Relaxed structures from a DFT study of interstitial Ni in TiO2 (P42/mnm)

They can include metastable forms and reference structures, such as a clean host or a free molecule. Learned potentials proposed many of the starting structures, and made any amorphous part.

A periodic cell (NiO128Ti64), relaxed in r2SCAN:
193
Lattice="-9.1927 -9.1927 0 9.1927 -9.1927 0 0 -9.1927 11.8124" pbc="T T T"
O 1.395 -12.389 0
O -1.397 -10.593 0.001
O 3.199 -10.593 -0.001
Ti 0.003 -9.197 0.001
Ti 4.595 -9.194 0
O 1.398 -7.797 -0.001
O 5.995 -7.798 0.001
O -1.395 -5.987 -0.001
O 3.203 -6.002 0
Ti -4.588 -4.597 0
Ti -0.008 -4.602 0
O -3.199 -3.211 -0.001
Ni -6.89 -9.202 0.731
O -0.903 -17.482 1.479
Ti -2.304 -16.078 1.475
Ti 2.295 -16.004 1.498
O -3.686 -14.693 1.476
O 0.894 -14.661 1.479
O -5.489 -12.923 1.479
O -0.91 -12.89 1.476
O 3.697 -12.892 1.474
Ti -6.889 -11.581 1.498
Ti -2.291 -11.506 1.475
Ti 2.3 -11.492 1.474
Ti 6.88 -11.505 1.484
O -8.356 -10.164 1.527
O -3.692 -10.1 1.479
O 0.901 -10.096 1.476
O 5.493 -10.099 1.476
O -0.895 -8.292 1.476
O 3.697 -8.295 1.476
O -5.431 -8.224 1.528
Ti -2.283 -6.886 1.484
Ti 2.298 -6.899 1.475
O -3.698 -5.504 1.482
O 0.902 -5.498 1.474
O -0.897 -3.694 1.482
Ti -0.039 -18.369 2.98
O -3.195 -16.989 2.952
O 1.376 -16.958 2.976
O -1.394 -15.19 2.955
O 3.185 -15.156 2.981
Ti -4.592 -13.797 2.966
Ti -0.004 -13.786 2.966
Ti 4.597 -13.786 2.957
O -7.782 -12.427 2.981
O -3.201 -12.393 2.955
O 1.396 -12.39 2.952
O 5.993 -12.395 2.956
O -5.97 -10.627 2.979
O -1.4 -10.594 2.952
O 3.199 -10.593 2.95
O 7.777 -10.588 2.957
Ti -4.556 -9.213 2.978
Ti 0 -9.198 2.953
Ti 4.597 -9.193 2.953
O -3.178 -7.803 2.957
O 1.398 -7.798 2.95
O -1.395 -5.995 2.956
O 3.201 -6.001 2.952
Ti 0.001 -4.604 2.957
O 0.895 -19.286 4.432
O -0.913 -17.491 4.45
O 3.7 -17.49 4.431
Ti -2.302 -16.081 4.431
Ti 2.294 -16.108 4.434
O -3.693 -14.696 4.433
O 0.894 -14.684 4.435
O 5.497 -14.692 4.428
O -5.49 -12.9 4.436
O -0.902 -12.887 4.433
O 3.702 -12.883 4.434
O 8.293 -12.891 4.428
Ti -6.89 -11.474 4.433
Ti -2.293 -11.501 4.431
Ti 2.297 -11.494 4.424
Ti 6.896 -11.493 4.438
O -3.682 -10.092 4.449
O 0.899 -10.095 4.427
O 5.497 -10.096 4.429
O -0.898 -8.295 4.429
O 3.698 -8.296 4.427
Ti -2.298 -6.896 4.438
Ti 2.3 -6.897 4.424
O 0.896 -5.508 4.434
O -1.395 -19.789 5.907
O 3.2 -19.784 5.913
Ti 0.007 -18.396 5.922
Ti 4.59 -18.38 5.92
O -3.2 -16.987 5.905
O 1.397 -16.991 5.913
O 5.992 -16.986 5.907
O -5.995 -15.191 5.903
O -1.398 -15.188 5.905
O 3.196 -15.186 5.913
Ti -9.19 -13.785 5.904
Ti -4.6 -13.788 5.911
Ti 0.004 -13.795 5.91
Ti 4.595 -13.798 5.904
O -7.791 -12.399 5.914
O -3.198 -12.395 5.905
O 1.4 -12.393 5.902
O 5.995 -12.396 5.907
O -1.395 -10.596 5.905
O 3.2 -10.591 5.901
Ti -0.005 -9.194 5.904
Ti 4.602 -9.197 5.903
O 1.398 -7.8 5.901
O -1.397 -5.996 5.907
O -0.902 -22.085 7.38
Ti -2.305 -20.684 7.384
Ti 2.298 -20.693 7.384
O -3.691 -19.286 7.374
O 0.904 -19.288 7.386
O -5.497 -17.486 7.375
O -0.899 -17.489 7.386
O 3.694 -17.488 7.386
Ti -6.902 -16.095 7.367
Ti -2.301 -16.095 7.378
Ti 2.299 -16.084 7.385
Ti 6.903 -16.094 7.383
O -8.296 -14.695 7.381
O -3.694 -14.692 7.384
O 0.898 -14.694 7.382
O 5.499 -14.692 7.38
O -5.493 -12.89 7.383
O -0.9 -12.892 7.384
O 3.701 -12.889 7.38
Ti -2.294 -11.488 7.378
Ti 2.306 -11.488 7.367
O -3.697 -10.095 7.385
O 0.903 -10.097 7.375
O -0.904 -8.298 7.374
Ti -0.001 -22.984 8.85
O -5.998 -15.177 8.84
Ti 4.598 -13.792 8.849
O 1.403 -12.407 8.838
O -3.199 -21.586 8.86
O 1.398 -21.585 8.859
O -1.388 -19.792 8.853
O 3.199 -19.788 8.861
Ti -4.614 -18.381 8.855
Ti 0 -18.387 8.864
Ti 4.597 -18.389 8.863
O -7.792 -16.986 8.857
O -3.189 -16.983 8.852
O 1.398 -16.988 8.861
O 5.986 -16.985 8.854
O -1.391 -15.188 8.855
O 3.2 -15.191 8.859
O 7.796 -15.19 8.86
Ti -4.59 -13.791 8.858
Ti -0.005 -13.794 8.857
O -3.203 -12.396 8.855
O -1.407 -10.6 8.853
O 3.197 -10.598 8.856
Ti 0.019 -9.203 8.856
O 0.907 -23.865 10.331
O -0.901 -22.083 10.332
O 3.696 -22.087 10.337
Ti -2.289 -20.688 10.331
Ti 2.301 -20.687 10.335
O -3.658 -19.274 10.305
O 0.901 -19.289 10.337
O 5.493 -19.29 10.335
O -5.461 -17.465 10.311
O -0.896 -17.486 10.335
O 3.696 -17.488 10.337
O 8.258 -17.501 10.307
Ti -6.879 -16.056 10.311
Ti -2.289 -16.083 10.322
Ti 2.297 -16.09 10.335
Ti 6.889 -16.089 10.331
O -3.695 -14.694 10.333
O 0.901 -14.688 10.337
O 5.499 -14.693 10.332
O -0.899 -12.889 10.333
O 3.691 -12.913 10.33
Ti -2.307 -11.502 10.321
Ti 2.284 -11.53 10.31
O 0.866 -10.119 10.31
O 1.328 -26.117 11.762
O -1.392 -24.385 11.805
Ti -0.007 -22.974 11.804
O -3.204 -21.583 11.805
O -5.916 -19.856 11.758
O 7.764 -19.794 11.809
Ti -4.5 -18.384 11.791
Ti 9.098 -18.395 11.793
O -3.165 -16.982 11.809
O -5.987 -15.188 11.81
Ti 4.606 -13.804 11.803
O 1.392 -12.394 11.81

A periodic cell (NiO128Ti64, charge +1, atomic moments summing to 1 μB), relaxed in r2SCAN:
193
Lattice="-9.1927 -9.1927 0 9.1927 -9.1927 0 0 -9.1927 11.8124" pbc="T T T"
O 1.243 -16.814 0
O -1.376 -15.199 0
O -3.221 -12.379 0
O 1.394 -12.384 0
O -5.84 -10.764 0
O -1.412 -10.582 0.001
O 3.2 -10.591 0
O 7.768 -10.593 0
Ti -4.319 -9.257 0.002
Ni -6.895 -9.193 0
Ti 4.606 -9.2 0.002
O -3.172 -7.792 0
O 1.396 -7.794 0
O 6.008 -7.803 0
O -5.978 -5.997 -0.001
O -1.399 -5.992 0.001
O 3.202 -6.001 0
Ti -4.575 -4.583 -0.001
Ti -0.022 -4.609 0
Ti 4.595 -4.598 0.002
O -3.198 -3.201 -0.001
O 1.382 -3.195 0.001
O -8.211 -10.008 1.384
O -5.579 -8.38 1.38
O -0.947 -17.498 1.532
Ti -2.329 -16.057 1.482
Ti 2.281 -15.973 1.506
O -3.692 -14.687 1.469
O 0.918 -14.639 1.496
O -5.512 -12.938 1.497
O -0.904 -12.892 1.469
O 3.693 -12.889 1.478
Ti -6.877 -11.602 1.504
Ti -2.265 -11.521 1.483
Ti 2.296 -11.483 1.472
Ti 6.877 -11.516 1.508
O -3.65 -10.081 1.533
O 0.895 -10.09 1.472
O 5.501 -10.096 1.481
O -0.906 -8.289 1.482
O 3.702 -8.294 1.472
Ti -2.278 -6.868 1.508
Ti 2.3 -6.902 1.474
O -3.687 -5.486 1.475
O 0.902 -5.497 1.477
O -0.91 -3.707 1.475
O 1.403 -16.974 2.94
Ti 4.602 -13.771 2.949
O -5.999 -10.604 2.941
O 7.831 -10.612 2.938
Ti 0.001 -9.197 2.947
Ti 4.596 -9.188 2.95
O -3.238 -7.773 2.939
Ti 0.074 -18.406 2.956
O -3.209 -16.971 2.96
O -1.4 -15.177 2.951
O 3.213 -15.187 2.956
Ti -4.577 -13.817 2.994
Ti -0.019 -13.761 2.993
O -7.809 -12.391 2.956
O -3.195 -12.402 2.951
O 1.387 -12.379 2.955
O 5.995 -12.384 2.964
O -1.387 -10.607 2.959
O 3.198 -10.589 2.952
Ti -4.667 -9.171 2.961
O 1.398 -7.797 2.953
O -1.4 -6.001 2.964
O 3.209 -6.007 2.956
Ti -0.002 -4.614 2.951
O 0.912 -19.286 4.435
O -0.881 -17.488 4.412
O 3.682 -17.485 4.435
Ti -2.264 -16.103 4.424
O -3.689 -14.693 4.445
O 0.896 -14.684 4.427
O 5.496 -14.686 4.428
O -5.493 -12.894 4.427
O -0.907 -12.884 4.445
O 3.694 -12.888 4.424
O 8.292 -12.891 4.427
Ti -2.331 -11.477 4.423
Ti 2.288 -11.487 4.413
Ti 6.926 -11.468 4.443
O -3.716 -10.089 4.41
O 0.902 -10.086 4.436
O 5.507 -10.09 4.426
O -0.91 -8.295 4.426
O 3.692 -8.3 4.436
Ti -2.33 -6.915 4.444
Ti 2.31 -6.899 4.416
O 0.901 -5.498 4.424
Ti 2.284 -16.081 4.459
Ti -6.876 -11.495 4.455
O -1.401 -19.771 5.911
Ti -0.009 -18.372 5.919
O -3.196 -17 5.902
O 1.394 -16.98 5.906
O -5.998 -15.186 5.908
O -1.398 -15.195 5.914
O 3.195 -15.185 5.904
Ti -4.588 -13.786 5.924
Ti -0.01 -13.796 5.924
Ti 4.605 -13.781 5.888
O -7.792 -12.392 5.904
O -3.199 -12.383 5.913
O 1.401 -12.393 5.908
O 5.994 -12.383 5.899
O -5.99 -10.596 5.906
O -1.401 -10.578 5.902
O 3.202 -10.598 5.907
Ti -4.587 -9.206 5.922
Ti -0.01 -9.179 5.89
Ti 4.605 -9.206 5.894
O -3.196 -7.807 5.91
O 1.393 -7.789 5.907
O -1.398 -6.003 5.899
Ti -0.008 -4.599 5.888
O -0.908 -22.077 7.368
Ti -2.333 -20.667 7.389
Ti 2.287 -20.679 7.396
O -3.716 -19.282 7.401
O 0.903 -19.278 7.377
O -5.509 -17.484 7.378
O -0.911 -17.488 7.386
O 3.694 -17.491 7.377
Ti -6.913 -16.083 7.357
Ti -2.331 -16.11 7.37
Ti 2.308 -16.091 7.399
Ti 6.927 -16.101 7.389
O -8.296 -14.684 7.385
O -3.697 -14.687 7.386
O 0.902 -14.689 7.388
O 5.503 -14.694 7.367
O -5.498 -12.888 7.388
O -0.9 -12.892 7.385
O 3.699 -12.894 7.386
Ti -2.267 -11.47 7.368
Ti 2.311 -11.497 7.353
O -3.687 -10.09 7.386
O 0.913 -10.094 7.378
O -0.881 -8.296 7.402
Ti -0.019 -22.954 8.819
O -1.399 -15.194 8.849
Ti 4.615 -13.817 8.82
O -3.197 -12.384 8.849
O -3.197 -21.594 8.861
O 1.387 -21.571 8.856
O -1.388 -19.799 8.852
O 3.198 -19.781 8.86
Ti -4.671 -18.365 8.856
Ti 0 -18.391 8.863
Ti 4.595 -18.38 8.865
O -7.79 -16.974 8.871
O -3.235 -16.966 8.874
O 1.398 -16.989 8.86
O 5.984 -16.971 8.853
O -5.981 -15.186 8.856
O 3.209 -15.199 8.858
O 7.791 -15.176 8.861
Ti -4.595 -13.771 8.861
Ti -0.006 -13.807 8.863
O 1.383 -12.391 8.857
O -1.359 -10.612 8.874
O 3.193 -10.604 8.872
Ti 0.07 -9.214 8.851
O 0.915 -23.833 10.316
O -0.904 -22.083 10.343
O 3.693 -22.081 10.335
Ti -2.268 -20.714 10.33
Ti 2.296 -20.676 10.339
O -3.649 -19.272 10.28
O 0.894 -19.284 10.34
O 5.502 -19.288 10.331
O -0.906 -17.482 10.331
O 3.701 -17.487 10.34
O 8.246 -17.496 10.28
Ti -2.28 -16.061 10.305
Ti 2.299 -16.094 10.341
Ti 6.861 -16.056 10.33
Ti -6.912 -15.976 10.308
O -3.687 -14.679 10.337
O 0.902 -14.688 10.335
O 5.5 -14.687 10.343
O -0.91 -12.899 10.338
O 3.679 -12.939 10.317
Ti 2.315 -11.605 10.306
Ti -2.319 -11.516 10.305
O -5.579 -17.569 10.429
O 0.983 -10.005 10.432
Ti 0.001 -22.98 11.811
Ti -0.01 -18.378 11.811
Ti 8.915 -18.321 11.81

A periodic cell (NiO128Ti64, charge +3, atomic moments summing to 1 μB), relaxed in r2SCAN:
193
Lattice="-9.1927 -9.1927 0 9.1927 -9.1927 0 0 -9.1927 11.8124" pbc="T T T"
O 1.295 -16.893 -0.001
O -1.383 -15.199 0.001
Ti -0.003 -13.788 0
Ti 4.618 -13.763 0.002
O -3.213 -12.379 -0.001
O 1.394 -12.389 0
O -5.891 -10.686 -0.001
O -1.412 -10.585 -0.001
O 7.774 -10.607 0
Ni -6.894 -9.193 -0.001
Ti -4.295 -9.243 -0.001
Ti 4.604 -9.204 0.003
Ti 8.891 -9.143 0
O -3.178 -7.778 0
O 1.394 -7.791 0.001
O 6.008 -7.801 0
O -5.975 -5.994 0
O -1.393 -6 0.001
O 3.203 -5.997 -0.001
Ti 4.599 -4.598 0
O 1.379 -3.199 -0.001
O -8.171 -9.988 1.347
O -5.623 -8.399 1.344
O -0.941 -17.496 1.529
Ti -2.328 -16.045 1.478
Ti 2.318 -15.952 1.528
O -3.695 -14.681 1.472
O 0.913 -14.665 1.482
O -5.509 -12.914 1.482
O -0.899 -12.897 1.472
O 3.695 -12.89 1.483
Ti -6.913 -11.629 1.527
Ti -2.248 -11.519 1.487
Ti 2.298 -11.481 1.47
Ti 6.891 -11.525 1.515
O -3.655 -10.082 1.528
O 0.897 -10.09 1.471
O 5.506 -10.094 1.48
O -0.909 -8.291 1.481
O 3.701 -8.296 1.472
Ti -2.276 -6.866 1.506
Ti 2.304 -6.898 1.471
O -3.681 -5.478 1.475
O 0.903 -5.496 1.482
O -0.915 -3.715 1.475
O 1.409 -16.967 2.942
O -6.006 -10.612 2.942
O 7.847 -10.611 2.931
Ti 0.005 -9.193 2.942
Ti 4.608 -9.188 2.94
O -3.252 -7.775 2.931
Ti 0.073 -18.364 2.981
O -3.208 -16.972 2.959
O -1.396 -15.18 2.951
O 3.233 -15.195 2.965
Ti -4.579 -13.803 2.994
Ti -0.007 -13.772 2.995
Ti 4.622 -13.762 2.951
O -7.828 -12.383 2.966
O -3.198 -12.398 2.951
O 1.389 -12.384 2.951
O 5.999 -12.378 2.968
O -1.387 -10.606 2.959
O 3.198 -10.591 2.952
Ti -4.659 -9.211 2.981
O 1.4 -7.795 2.951
O -1.402 -6.007 2.968
O 3.21 -6.001 2.952
Ti -0.017 -4.63 2.953
O 0.916 -19.277 4.435
O -0.878 -17.488 4.406
O 3.68 -17.493 4.434
Ti -2.276 -16.091 4.417
O -3.688 -14.686 4.439
O 0.902 -14.686 4.427
O 5.502 -14.684 4.432
O -5.497 -12.892 4.426
O -0.908 -12.893 4.439
O 3.695 -12.889 4.423
O 8.288 -12.895 4.432
Ti -2.321 -11.495 4.425
Ti 2.294 -11.493 4.406
Ti 6.936 -11.459 4.447
O -3.719 -10.092 4.406
O 0.904 -10.085 4.434
O 5.511 -10.087 4.425
O -0.914 -8.3 4.425
O 3.693 -8.3 4.434
Ti -2.34 -6.931 4.441
Ti 2.315 -6.895 4.409
O 0.902 -5.497 4.424
Ti 2.292 -16.087 4.477
Ti -6.879 -11.488 4.473
O 1.396 -21.584 5.908
O -1.397 -19.772 5.915
Ti -0.002 -18.378 5.931
Ti 4.599 -18.392 5.932
O -3.2 -16.999 5.896
O 1.392 -16.98 5.911
O -5.992 -15.187 5.903
O -1.399 -15.201 5.914
O 3.2 -15.187 5.908
Ti -4.589 -13.779 5.928
Ti -0.011 -13.803 5.928
Ti 4.607 -13.776 5.884
O -3.197 -12.377 5.913
O 1.396 -12.391 5.903
O 5.996 -12.378 5.899
O -5.988 -10.599 5.912
O -1.397 -10.578 5.897
O 3.204 -10.599 5.901
Ti -0.003 -9.187 5.879
Ti 4.598 -9.201 5.881
O -3.199 -7.808 5.914
O 1.392 -7.787 5.9
O -1.399 -6.009 5.899
Ti -0.008 -4.607 5.884
Ti -6.91 -16.091 7.339
Ti 2.304 -11.492 7.335
O -0.908 -22.085 7.373
Ti -2.32 -20.68 7.394
Ti 2.282 -20.683 7.403
O -3.718 -19.284 7.405
O 0.903 -19.278 7.378
O -5.512 -17.493 7.378
O -0.915 -17.492 7.387
O 3.693 -17.493 7.378
Ti -2.34 -16.119 7.365
Ti 2.302 -16.085 7.405
Ti 6.918 -16.084 7.387
O -8.291 -14.686 7.386
O -3.692 -14.684 7.38
O 0.901 -14.689 7.388
O 5.504 -14.686 7.373
O -5.498 -12.889 7.388
O -0.905 -12.894 7.38
O 3.694 -12.893 7.385
Ti -2.257 -11.455 7.37
O -3.683 -10.086 7.387
O 0.916 -10.085 7.378
O -0.877 -8.294 7.406
Ti -0.017 -22.968 8.818
Ti -4.669 -18.408 8.831
O -5.962 -15.195 8.846
O -1.402 -15.2 8.843
Ti 4.603 -13.807 8.817
O -3.194 -12.379 8.844
O 1.364 -12.383 8.847
Ti 0.063 -9.175 8.83
O -3.2 -21.592 8.861
O 1.387 -21.577 8.86
O -1.388 -19.799 8.853
O 3.197 -19.783 8.861
Ti -0.012 -18.391 8.872
Ti 4.591 -18.385 8.87
O -7.783 -16.966 8.87
O -3.251 -16.968 8.881
O 1.398 -16.987 8.86
O 5.984 -16.972 8.853
O 3.207 -15.194 8.861
O 7.795 -15.181 8.861
Ti -4.579 -13.756 8.859
Ti -0.026 -13.816 8.861
O -1.344 -10.61 8.881
O 3.187 -10.612 8.869
O 0.913 -23.857 10.33
O -0.901 -22.089 10.34
O 3.693 -22.083 10.329
Ti -2.268 -20.727 10.334
Ti 2.292 -20.681 10.341
O -3.655 -19.275 10.283
O 0.895 -19.282 10.34
O 5.506 -19.287 10.331
O -0.91 -17.484 10.331
O 3.7 -17.488 10.341
O 8.252 -17.497 10.283
Ti -2.295 -16.054 10.296
Ti 2.298 -16.097 10.342
Ti 6.845 -16.06 10.324
Ti -6.875 -15.949 10.285
O -3.681 -14.671 10.336
O 0.901 -14.688 10.329
O 5.496 -14.682 10.339
O -0.916 -12.907 10.337
O 3.683 -12.914 10.33
Ti 2.279 -11.628 10.284
Ti -2.321 -11.519 10.305
O -5.618 -17.59 10.464
O 1.026 -9.987 10.467
O 5.989 -21.578 11.811
O 3.202 -19.787 11.811
Ti -0.008 -18.374 11.809
Ti -0.022 -13.816 11.81

A periodic cell (NiO52Ti26), relaxed in r2SCAN:
79
Lattice="9.1927 0 -2.9531 0 4.5963 -8.8593 4.5963 9.1927 0" pbc="T T T"
O 8.311 10.058 -10.364
O 8.32 5.472 -10.336
Ti 6.935 6.92 -10.33
O 10.129 8.277 -10.323
Ti 11.5 11.465 -10.346
O 10.098 12.854 -10.335
Ti 4.644 4.55 -8.853
Ti 9.181 4.619 -8.856
O 1.406 5.981 -8.855
O 6.01 5.964 -8.864
O 10.608 5.981 -8.856
O 3.218 7.77 -8.862
O 7.817 7.784 -8.873
O 6.006 10.569 -8.853
O 10.602 10.572 -8.867
O 12.414 12.373 -8.857
Ti 4.621 9.144 -8.849
Ti 9.218 9.173 -8.846
O 7.821 12.364 -8.84
Ti 4.654 13.711 -8.828
O 0.921 3.671 -7.363
O 5.523 3.681 -7.363
O 3.698 5.467 -7.389
O 8.305 5.469 -7.364
Ti 6.867 6.845 -7.385
Ti 2.327 6.854 -7.378
O 5.506 8.288 -7.395
O 10.103 8.265 -7.387
O 3.72 10.082 -7.388
O 8.309 10.073 -7.385
O 12.909 10.068 -7.379
Ti 6.925 11.456 -7.41
Ti 11.532 11.476 -7.403
O 7.82 3.134 -5.902
O 3.211 3.171 -5.904
Ti 4.546 4.546 -5.908
Ti 9.266 4.56 -5.919
O 5.972 6.023 -5.945
O 10.656 5.967 -5.925
O 3.223 7.779 -5.916
O 7.787 7.802 -5.931
Ti 9.159 9.122 -5.902
Ti 4.58 9.195 -5.913
O 10.591 10.524 -5.943
O 6.012 10.564 -5.901
O 0.937 3.678 -4.451
Ni 7.196 4.416 -4.531
Ti 6.865 1.978 -4.431
Ti 2.273 2.256 -4.442
O 5.47 3.638 -4.426
O 10.121 3.671 -4.433
O 3.721 5.497 -4.436
O 8.488 5.7 -4.421
Ti 2.324 6.891 -4.427
Ti 6.904 6.907 -4.428
Ti 11.504 6.867 -4.423
O 5.506 8.279 -4.442
O 10.097 8.257 -4.426
O 12.908 10.013 -4.428
O 8.315 10.075 -4.428
O 1.41 1.371 -2.951
O 7.83 3.128 -2.968
O 12.412 7.777 -2.953
Ti 4.659 9.117 -2.96
O 5.994 1.334 -2.91
O 3.206 3.177 -2.95
Ti 9.248 4.53 -2.932
Ti 4.537 4.558 -2.935
O 5.979 6.017 -2.914
O 10.651 5.959 -2.94
O 3.225 7.778 -2.95
O 7.782 7.809 -2.926
Ti 9.159 9.148 -2.943
O 3.707 0.873 -1.463
Ti 2.32 2.247 -1.464
O 5.517 3.683 -1.497
O 3.707 5.475 -1.469
Ti 6.917 6.824 -1.485
O 5.527 8.281 -1.462

A periodic cell (NiO52Ti26, charge +3, net moment 1 μB), relaxed in HSE06:
79
Lattice="9.1927 0 -2.9531 0 4.5963 -8.8593 4.5963 9.1927 0" pbc="T T T"
Ti 6.879 6.989 -10.388
O 10.133 12.912 -10.366
O 8.257 5.475 -10.293
O 10.105 8.316 -10.327
O 8.285 10.07 -10.331
Ti 11.509 11.397 -10.271
Ni 2.3 4.597 -8.853
Ti 4.937 4.595 -8.856
Ti 9.332 4.675 -8.874
O 10.609 6.03 -8.861
O 1.326 6.087 -8.853
O 3.21 7.795 -8.851
O 7.813 7.809 -8.855
Ti 4.598 9.193 -8.853
O 5.987 10.591 -8.855
O 7.871 12.3 -8.852
O 12.415 12.349 -8.868
O 6.027 6.041 -8.85
Ti 9.221 9.153 -8.822
O 10.601 10.601 -8.836
O 1.023 3.812 -7.508
O 3.578 5.385 -7.508
O 8.325 5.492 -7.405
Ti 6.965 6.946 -7.377
O 5.515 8.321 -7.375
O 10.106 8.309 -7.366
O 3.702 10.064 -7.369
O 8.292 10.06 -7.37
Ti 6.914 11.328 -7.354
Ti 11.621 11.485 -7.391
O 5.549 3.728 -7.34
Ti 2.304 7.037 -7.325
O 12.927 10.076 -7.343
O 3.193 3.167 -5.911
O 7.804 3.192 -5.899
Ti 4.527 4.547 -5.919
Ti 9.115 4.569 -5.949
O 5.975 6.027 -5.929
O 10.597 6.016 -5.907
O 3.229 7.789 -5.894
O 7.793 7.775 -5.892
Ti 4.637 9.143 -5.896
O 5.989 10.604 -5.891
O 10.586 10.598 -5.9
Ti 9.274 9.222 -5.849
O 5.462 3.714 -4.456
Ti 6.857 6.869 -4.514
O 12.84 10.063 -4.459
Ti 2.3 2.299 -4.423
Ti 6.769 2.306 -4.409
O 0.908 3.713 -4.439
O 10.097 3.73 -4.429
O 3.694 5.485 -4.441
O 8.283 5.482 -4.433
Ti 11.425 6.846 -4.422
O 5.503 8.305 -4.405
O 10.064 8.298 -4.394
O 8.289 10.077 -4.407
Ti 2.339 6.92 -4.333
O 3.208 3.186 -2.955
O 7.789 3.19 -2.962
Ti 9.169 4.636 -2.977
O 5.968 6.001 -2.952
O 1.408 1.431 -2.935
O 5.975 1.442 -2.93
Ti 4.56 4.647 -2.949
O 10.577 5.981 -2.943
O 12.363 7.749 -2.949
O 3.222 7.763 -2.917
O 7.781 7.76 -2.938
Ti 9.056 9.115 -2.925
Ti 4.671 9.242 -2.926
Ti 13.452 9.196 -2.942
Ti 2.283 2.463 -1.492
O 5.495 3.727 -1.476
O 3.682 5.469 -1.471
Ti 6.893 6.753 -1.521
O 3.577 0.786 -1.338
O 5.619 8.405 -1.338

A periodic cell (NiO52Ti26, charge +2, net moment 2 μB), relaxed in HSE06:
79
Lattice="9.1927 0 -2.9531 0 4.5963 -8.8593 4.5963 9.1927 0" pbc="T T T"
Ti 6.884 6.986 -10.383
O 10.136 12.906 -10.368
O 8.253 5.481 -10.29
O 10.11 8.341 -10.315
O 8.28 10.045 -10.344
Ti 11.504 11.4 -10.276
Ni 2.3 4.597 -8.853
Ti 9.346 4.63 -8.912
O 10.611 6.022 -8.87
O 1.288 6.193 -8.856
O 3.216 7.796 -8.855
O 7.812 7.81 -8.854
Ti 4.598 9.193 -8.853
O 5.981 10.59 -8.85
O 12.405 12.354 -8.868
Ti 4.944 4.585 -8.848
O 6.033 6.032 -8.846
Ti 9.231 9.153 -8.812
O 10.593 10.602 -8.838
O 7.909 12.193 -8.85
O 0.967 3.8 -7.47
O 3.636 5.397 -7.468
O 8.314 5.505 -7.397
Ti 6.978 6.946 -7.36
Ti 2.267 7.03 -7.358
O 5.511 8.32 -7.374
O 10.106 8.303 -7.369
O 3.702 10.07 -7.372
O 12.921 10.082 -7.357
Ti 6.963 11.331 -7.37
Ti 11.643 11.463 -7.384
O 5.552 3.726 -7.332
O 8.291 10.032 -7.35
Ti 4.515 4.585 -5.953
Ti 9.107 4.594 -5.974
O 3.194 3.173 -5.912
O 7.803 3.196 -5.898
O 5.982 6.028 -5.916
O 10.597 6.016 -5.918
O 3.221 7.798 -5.897
O 7.793 7.774 -5.88
Ti 4.641 9.154 -5.894
O 5.998 10.593 -5.884
O 10.587 10.594 -5.902
Ti 9.283 9.197 -5.824
Ti 6.842 6.864 -4.476
O 12.838 10.065 -4.467
Ti 2.3 2.299 -4.422
Ti 6.748 2.327 -4.417
O 0.898 3.711 -4.44
O 5.469 3.709 -4.442
O 10.098 3.758 -4.449
O 3.7 5.49 -4.441
O 8.283 5.487 -4.429
Ti 11.412 6.846 -4.439
Ti 2.355 6.925 -4.37
O 5.497 8.3 -4.405
O 10.075 8.285 -4.402
O 8.299 10.079 -4.406
O 3.199 3.198 -2.961
O 7.796 3.189 -2.961
Ti 4.555 4.636 -2.951
Ti 9.159 4.636 -2.987
O 12.356 7.758 -2.952
Ti 13.445 9.205 -2.951
O 1.407 1.425 -2.934
O 5.985 1.437 -2.931
O 5.976 5.992 -2.949
O 10.578 5.981 -2.945
O 3.215 7.762 -2.929
O 7.779 7.769 -2.928
Ti 4.682 9.204 -2.893
Ti 9.043 9.159 -2.887
Ti 2.234 2.459 -1.476
O 5.496 3.721 -1.474
O 3.687 5.471 -1.472
Ti 6.93 6.759 -1.488
O 3.634 0.797 -1.375
O 5.56 8.394 -1.378

A periodic cell (NiO52Ti26, charge +1, net moment 1 μB), relaxed in HSE06:
79
Lattice="9.1927 0 -2.9531 0 4.5963 -8.8593 4.5963 9.1927 0" pbc="T T T"
Ti 6.882 6.969 -10.36
O 10.138 12.902 -10.359
O 8.252 5.485 -10.299
O 10.107 8.339 -10.313
O 8.283 10.047 -10.345
Ti 11.506 11.417 -10.298
Ni 2.3 4.597 -8.853
Ti 4.864 4.574 -8.854
Ti 9.275 4.597 -8.886
O 10.602 6.015 -8.87
O 1.26 6.163 -8.854
O 3.213 7.783 -8.851
O 7.807 7.8 -8.855
Ti 4.599 9.193 -8.852
O 5.984 10.604 -8.854
O 7.937 12.224 -8.851
O 12.385 12.362 -8.854
O 6.031 6.022 -8.847
Ti 9.204 9.192 -8.828
O 10.589 10.607 -8.842
O 0.868 3.697 -7.373
O 3.669 5.448 -7.422
O 8.3 5.495 -7.372
Ti 6.968 6.915 -7.37
Ti 2.281 6.984 -7.35
O 5.504 8.312 -7.377
O 10.101 8.306 -7.376
O 8.284 10.046 -7.356
O 3.704 10.073 -7.37
O 12.916 10.08 -7.369
Ti 6.915 11.411 -7.376
Ti 11.604 11.458 -7.374
O 5.546 3.728 -7.343
O 3.187 3.183 -5.914
O 7.803 3.187 -5.894
Ti 4.548 4.606 -5.94
Ti 9.152 4.587 -5.931
O 5.994 6.022 -5.905
O 10.591 6.013 -5.913
O 3.204 7.797 -5.898
O 7.798 7.776 -5.886
Ti 4.645 9.158 -5.894
Ti 9.237 9.203 -5.869
O 6.014 10.582 -5.889
O 10.586 10.603 -5.905
Ti 6.878 6.873 -4.455
O 12.844 10.062 -4.455
Ti 2.3 2.299 -4.422
Ti 6.786 2.332 -4.426
O 0.895 3.702 -4.425
O 5.474 3.711 -4.43
O 10.105 3.744 -4.443
O 3.7 5.496 -4.435
O 8.29 5.483 -4.423
Ti 2.318 6.916 -4.391
Ti 11.422 6.876 -4.43
O 5.497 8.294 -4.411
O 10.09 8.295 -4.427
O 8.302 10.088 -4.421
O 3.184 3.209 -2.957
O 7.801 3.183 -2.956
Ti 4.552 4.633 -2.952
Ti 9.185 4.597 -2.97
O 12.358 7.768 -2.952
O 1.414 1.414 -2.932
O 6.005 1.429 -2.944
O 5.992 5.993 -2.947
O 10.583 5.991 -2.944
O 3.203 7.768 -2.941
O 7.787 7.775 -2.929
Ti 4.648 9.184 -2.906
Ti 9.114 9.192 -2.913
Ti 13.526 9.217 -2.944
O 3.733 0.9 -1.472
Ti 2.282 2.379 -1.47
O 5.492 3.717 -1.476
O 3.693 5.478 -1.468
Ti 6.917 6.806 -1.495
O 5.528 8.342 -1.424
